Relaxed structures: Mn2CuCoSe4

In Mn2CuCoSe4, every Co atom was replaced by Fe or Ni. Each began in the structure of Mn2CuCoSe4, and the atoms and the lattice relaxed within its symmetry.

Mn2CuCoSe4 (P-42m), spin-polarized, relaxed in r2SCAN (VASP) (doubtful):
{"group": "P-42m", "cell": {"a": 5.92, "c": 5.497}, "sites": [["Co", "1b", 0.5, 0.5, 0.5], ["Cu", "1d", 0.5, 0.5, 0], ["Mn", "2f", 0, 0.5, 0.5], ["Se", "4n", 0.2585, 0.2585, 0.2437]]}

Mn2CuNiSe4 (P-42m), spin-polarized, relaxed in r2SCAN (GPAW) (doubtful):
{"group": "P-42m", "cell": {"a": 5.828, "c": 5.62}, "sites": [["Cu", "1d", 0.5, 0.5, 0], ["Mn", "2f", 0, 0.5, 0.5], ["Ni", "1b", 0.5, 0.5, 0.5], ["Se", "4n", 0.2631, 0.2631, 0.2545]]}
